Relaxed structures: CaSn2Se3

In CaSn2Se3, a fraction x of the Ca atoms was replaced by Sr. Every composition used one cell of 12 atoms with 2 of these sites, and the atoms and the lattice relaxed.

CaSn2Se3 (Immm), relaxed in optB86b-vdW (VASP):
{"group": "Immm", "cell": {"a": 4.234, "b": 5.983, "c": 12.769}, "sites": [["Ca", "2a", 0, 0, 0], ["Se", "2d", 0, 0.5, 0], ["Se", "4j", 0, 0.5, 0.3379], ["Sn", "4i", 0, 0, 0.3338]]}

CaSn2Se3 (started in Immm), relaxed in rMS-RPBEl (VASP):
{"group": "C2/m", "cell": {"a": 7.395, "b": 12.902, "c": 4.284, "beta": 125.31}, "sites": [["Ca", "2a", 0, 0, 0], ["Se", "2d", 0, 0.5, 0.5], ["Se", "4h", 0, 0.1647, 0.5], ["Sn", "4g", 0, 0.3346, 0]]}

SrCaSn4Se6 (C2/m), relaxed in PBEsol (our DFT code):
{"group": "C2/m", "cell": {"a": 7.347, "b": 12.75, "c": 7.33, "beta": 109.16}, "sites": [["Ca", "2d", 0, 0.5, 0.5], ["Se", "4i", 0.2408, 0.5, 0.2507], ["Se", "8j", 0.2418, 0.3328, 0.7426], ["Sn", "4g", 0, 0.3363, 0], ["Sn", "4h", 0, 0.1674, 0.5], ["Sr", "2a", 0, 0, 0]]}

SrCaSn4Se6 (C2/m), relaxed in optB86b-vdW (VASP):
{"group": "C2/m", "cell": {"a": 7.412, "b": 12.852, "c": 7.394, "beta": 109.18}, "sites": [["Ca", "2d", 0, 0.5, 0.5], ["Se", "4i", 0.2404, 0.5, 0.2508], ["Se", "8j", 0.2415, 0.3338, 0.7422], ["Sn", "4g", 0, 0.336, 0], ["Sn", "4h", 0, 0.1676, 0.5], ["Sr", "2a", 0, 0, 0]]}

SrCaSn4Se6 (C2/m), relaxed in rMS-RPBEl (VASP):
{"group": "C2/m", "cell": {"a": 7.506, "b": 12.984, "c": 7.468, "beta": 108.87}, "sites": [["Ca", "2d", 0, 0.5, 0.5], ["Se", "4i", 0.2373, 0.5, 0.2454], ["Se", "8j", 0.2396, 0.3319, 0.7404], ["Sn", "4g", 0, 0.3405, 0], ["Sn", "4h", 0, 0.1725, 0.5], ["Sr", "2a", 0, 0, 0]]}

SrSn2Se3 (Immm), relaxed in r2SCAN (our DFT code):
{"group": "Immm", "cell": {"a": 4.334, "b": 6.11, "c": 13.023}, "sites": [["Se", "2d", 0, 0.5, 0], ["Se", "4j", 0, 0.5, 0.3286], ["Sn", "4i", 0, 0, 0.3342], ["Sr", "2a", 0, 0, 0]]}

SrSn2Se3 (Immm), relaxed in optB86b-vdW (VASP):
{"group": "Immm", "cell": {"a": 4.319, "b": 6.092, "c": 12.982}, "sites": [["Se", "2d", 0, 0.5, 0], ["Se", "4j", 0, 0.5, 0.3293], ["Sn", "4i", 0, 0, 0.3344], ["Sr", "2a", 0, 0, 0]]}

SrSn2Se3 (started in Immm), relaxed in rMS-RPBEl (VASP):
{"group": "C2/m", "cell": {"a": 7.538, "b": 13.097, "c": 4.372, "beta": 125.39}, "sites": [["Se", "2d", 0, 0.5, 0.5], ["Se", "4h", 0, 0.1728, 0.5], ["Sn", "4g", 0, 0.3346, 0], ["Sr", "2a", 0, 0, 0]]}
